Relaxed structures: Ti4RuNi3Si4

One point defect at a time was put into Ti4RuNi3Si4: Si vacancy (site 4 of 4); Ru-on-Ti antisite (site 1 of 4); Si-on-Ti antisite (site 2 of 4). The perfect cell has 24 atoms. Its lattice was held, and the atoms relaxed.

Ti4RuNi3Si4 (Pm), relaxed in r2SCAN+SOC:
{"group": "Pm", "cell": {"a": 6.192, "b": 3.664, "c": 7.056, "beta": 90.03}, "sites": [["Ni", "1a", 0.1518, 0, 0.4349], ["Ni", "1a", 0.6394, 0, 0.0622], ["Ni", "1b", 0.3571, 0.5, 0.9399], ["Ru", "1b", 0.8577, 0.5, 0.565], ["Si", "1a", 0.2679, 0, 0.1184], ["Si", "1a", 0.7661, 0, 0.3717], ["Si", "1b", 0.2371, 0.5, 0.6224], ["Si", "1b", 0.7257, 0.5, 0.8876], ["Ti", "1a", 0.0175, 0, 0.8183], ["Ti", "1a", 0.5259, 0, 0.681], ["Ti", "1b", 0.4735, 0.5, 0.3159], ["Ti", "1b", 0.9803, 0.5, 0.1827]]}

A neutral Si vacancy (site 4 of 4) in Ti4RuNi3Si4 (Pm), 24-atom cell, relaxed in r2SCAN:
23
Lattice="6.1875 3.6655 0.0011 -6.1875 3.6655 -0.0011 0.0013 -3.6655 7.0578" pbc="T T T"
Ni 2.2 1.904 0.423
Ni 2.2 5.427 0.423
Si -1.668 1.859 0.773
Si -1.668 5.472 0.773
Ti 0.251 3.666 1.162
Ti 0.102 0 1.264
Ti 3.259 3.666 2.197
Ti -2.932 3.666 2.262
Si -4.749 1.826 2.691
Si 1.439 1.84 2.692
Ru 5.266 1.789 3.075
Ru -0.922 1.876 3.074
Ni 0.901 0 3.975
Ni 0.93 3.666 3.993
Si -1.426 0 4.42
Si -1.488 3.666 4.467
Ti 2.857 1.66 4.947
Ti -3.33 2.006 4.946
Ti -0.089 -1.88 5.731
Ti -0.089 1.88 5.731
Si -4.477 0 6.242
Ni -2.182 0 6.567
Ni 3.977 0 6.653

A neutral Si vacancy (site 4 of 4) in Ti4RuNi3Si4 (Pm), 24-atom cell, relaxed in PBEsol:
23
Lattice="6.1527 3.6472 -0.0005 -6.1527 3.6472 0.0005 -0.0005 -3.6472 7.0417" pbc="T T T"
Ni 2.18 1.906 0.413
Ni 2.18 5.389 0.413
Si -1.657 1.848 0.775
Si -1.657 5.447 0.775
Ti 0.253 3.647 1.154
Ti 0.098 0 1.271
Ti 3.243 3.647 2.199
Ti -2.912 3.647 2.26
Si -4.71 1.816 2.677
Si 1.442 1.831 2.676
Ru 5.242 1.763 3.066
Ru -0.911 1.885 3.066
Ni 0.891 0 3.959
Ni 0.931 3.647 3.989
Si -1.441 0 4.399
Si -1.476 3.647 4.486
Ti 2.842 1.669 4.922
Ti -3.311 1.978 4.922
Ti -0.089 -1.846 5.723
Ti -0.089 1.846 5.723
Si -4.464 0 6.233
Ni -2.169 0 6.559
Ni 3.933 0 6.64

A neutral Si vacancy (site 4 of 4) in Ti4RuNi3Si4 (Pm), 24-atom cell, relaxed in r2SCAN+SOC:
23
Lattice="6.1919 3.6643 0.0016 -6.1919 3.6643 -0.0016 0.0019 -3.6643 7.0562" pbc="T T T"
Ni 2.204 1.902 0.425
Ni 2.204 5.426 0.425
Si -1.669 1.86 0.771
Si -1.669 5.469 0.771
Ti 0.253 3.664 1.157
Ti 0.1 0 1.266
Ti 3.261 3.664 2.196
Ti -2.934 3.664 2.26
Si -4.752 1.825 2.691
Si 1.44 1.839 2.692
Ru 5.27 1.786 3.073
Ru -0.922 1.878 3.071
Ni 0.902 0 3.975
Ni 0.93 3.664 3.995
Si -1.422 0 4.417
Si -1.494 3.664 4.465
Ti 2.861 1.663 4.949
Ti -3.331 2.002 4.948
Ti -0.09 -1.885 5.728
Ti -0.09 1.885 5.728
Si -4.482 0 6.244
Ni -2.185 0 6.562
Ni 3.98 0 6.652

A neutral Ru-on-Ti antisite (site 1 of 4) in Ti4RuNi3Si4 (Pm), 24-atom cell, relaxed in r2SCAN:
24
Lattice="6.1875 3.6655 0.0011 -6.1875 3.6655 -0.0011 0.0013 -3.6655 7.0578" pbc="T T T"
Ni 2.165 1.833 0.448
Ni 2.208 5.498 0.404
Si -1.667 1.833 0.719
Si -1.706 5.498 0.79
Ti 0.102 -0.025 1.28
Ti 0.102 3.69 1.28
Ti -2.904 3.661 2.279
Ti 3.284 3.67 2.281
Si -4.688 1.833 2.622
Si 1.465 1.833 2.71
Ru -0.9 1.833 3.025
Ru 5.347 1.833 3.069
Ni 0.941 -0.029 3.973
Ni 0.941 3.694 3.973
Si -1.41 -0.014 4.47
Si -1.41 3.679 4.47
Ti -3.281 1.833 4.806
Ti 2.949 1.833 4.847
Ru -0.121 -1.833 5.828
Ti -0.143 1.833 5.77
Si -4.559 0.024 6.197
Si 1.629 -0.024 6.198
Ni -2.258 0.014 6.627
Ni 3.93 -0.014 6.628

A neutral Ru-on-Ti antisite (site 1 of 4) in Ti4RuNi3Si4 (Pm), 24-atom cell, relaxed in PBEsol:
24
Lattice="6.1527 3.6472 -0.0005 -6.1527 3.6472 0.0005 -0.0005 -3.6472 7.0417" pbc="T T T"
Ni 2.148 1.824 0.443
Ni 2.193 5.471 0.4
Si -1.651 1.824 0.727
Si -1.694 5.471 0.794
Ti 0.108 -0.025 1.275
Ti 0.108 3.672 1.275
Ti -2.885 3.643 2.277
Ti 3.268 3.651 2.277
Si -4.659 1.824 2.614
Si 1.462 1.824 2.696
Ru -0.895 1.824 3.025
Ru 5.311 1.824 3.066
Ni 0.935 -0.027 3.958
Ni 0.935 3.674 3.958
Si -1.409 -0.011 4.466
Si -1.409 3.659 4.466
Ti -3.267 1.824 4.794
Ti 2.927 1.824 4.833
Ru -0.122 -1.824 5.811
Ti -0.149 1.824 5.759
Si -4.539 0.022 6.18
Si 1.614 -0.022 6.18
Ni -2.245 0.013 6.614
Ni 3.908 -0.013 6.613

A neutral Ru-on-Ti antisite (site 1 of 4) in Ti4RuNi3Si4 (Pm), 24-atom cell, relaxed in r2SCAN+SOC:
24
Lattice="6.1919 3.6643 0.0016 -6.1919 3.6643 -0.0016 0.0019 -3.6643 7.0562" pbc="T T T"
Ni 2.168 1.832 0.447
Ni 2.211 5.496 0.406
Si -1.668 1.832 0.719
Si -1.707 5.496 0.791
Ti 0.101 -0.025 1.279
Ti 0.101 3.689 1.279
Ti -2.905 3.659 2.279
Ti 3.287 3.669 2.281
Si -4.691 1.832 2.621
Si 1.467 1.832 2.709
Ru -0.899 1.832 3.024
Ru 5.353 1.832 3.07
Ni 0.941 -0.029 3.972
Ni 0.941 3.694 3.972
Si -1.411 -0.013 4.469
Si -1.411 3.677 4.469
Ti -3.284 1.832 4.805
Ti 2.952 1.832 4.844
Ru -0.12 -1.832 5.825
Ti -0.143 1.832 5.769
Si -4.562 0.022 6.196
Si 1.63 -0.022 6.197
Ni -2.26 0.014 6.625
Ni 3.932 -0.014 6.626

A neutral Si-on-Ti antisite (site 2 of 4) in Ti4RuNi3Si4 (Pm), 24-atom cell, relaxed in r2SCAN:
24
Lattice="6.1875 3.6655 0.0011 -6.1875 3.6655 -0.0011 0.0013 -3.6655 7.0578" pbc="T T T"
Ni 2.211 1.847 0.459
Ni 2.211 5.484 0.459
Si -1.748 1.865 0.766
Si -1.748 5.466 0.766
Si -0.205 0 1.027
Ti 0.081 3.666 1.364
Ti -2.926 3.666 2.26
Ti 3.242 3.666 2.259
Si -4.683 1.846 2.698
Si 1.504 1.819 2.699
Ru -0.812 1.62 2.976
Ru 5.376 2.046 2.977
Ni 0.954 3.666 4.014
Ni 1.004 0 4.1
Si -1.345 3.666 4.269
Si -1.494 0 4.549
Ti 2.964 1.761 4.851
Ti -3.223 1.905 4.85
Ti -0.123 -1.831 5.786
Ti -0.123 1.831 5.786
Si -4.521 0 6.269
Si 1.649 0 6.307
Ni -2.275 0 6.644
Ni 4.044 0 6.559

A neutral Si-on-Ti antisite (site 2 of 4) in Ti4RuNi3Si4 (Pm), 24-atom cell, relaxed in PBEsol:
24
Lattice="6.1527 3.6472 -0.0005 -6.1527 3.6472 0.0005 -0.0005 -3.6472 7.0417" pbc="T T T"
Ni 2.161 1.807 0.461
Ni 2.161 5.487 0.461
Si -1.743 1.843 0.769
Si -1.743 5.452 0.769
Si -0.091 0 1.046
Ti 0.07 3.647 1.364
Ti -2.902 3.647 2.258
Ti 3.214 3.647 2.255
Si -4.657 1.845 2.693
Si 1.496 1.802 2.692
Ru -0.818 1.602 2.972
Ru 5.335 2.045 2.972
Ni 0.945 3.647 3.983
Ni 0.993 0 4.099
Si -1.338 3.647 4.263
Si -1.503 0 4.549
Ti 2.944 1.739 4.832
Ti -3.208 1.908 4.832
Ti -0.129 -1.819 5.772
Ti -0.129 1.819 5.772
Si -4.483 0 6.193
Si 1.642 0 6.307
Ni 4.035 0 6.544
Ni -2.258 0 6.641

A neutral Si-on-Ti antisite (site 2 of 4) in Ti4RuNi3Si4 (Pm), 24-atom cell, relaxed in r2SCAN+SOC:
24
Lattice="6.1919 3.6643 0.0016 -6.1919 3.6643 -0.0016 0.0019 -3.6643 7.0562" pbc="T T T"
Ni 2.217 1.848 0.458
Ni 2.217 5.481 0.458
Si -1.748 1.865 0.766
Si -1.748 5.464 0.766
Si -0.213 0 1.028
Ti 0.081 3.664 1.364
Ti -2.928 3.664 2.258
Ti 3.244 3.664 2.257
Si -4.685 1.845 2.696
Si 1.507 1.819 2.698
Ru -0.811 1.62 2.975
Ru 5.381 2.044 2.977
Ni 0.954 3.664 4.016
Ni 1.006 0 4.098
Si -1.346 3.664 4.268
Si -1.494 0 4.546
Ti -3.225 1.904 4.849
Ti 2.967 1.76 4.851
Ti -0.122 -1.83 5.784
Ti -0.122 1.83 5.784
Si -4.526 0 6.273
Si 1.649 0 6.305
Ni -2.277 0 6.64
Ni 4.046 0 6.558
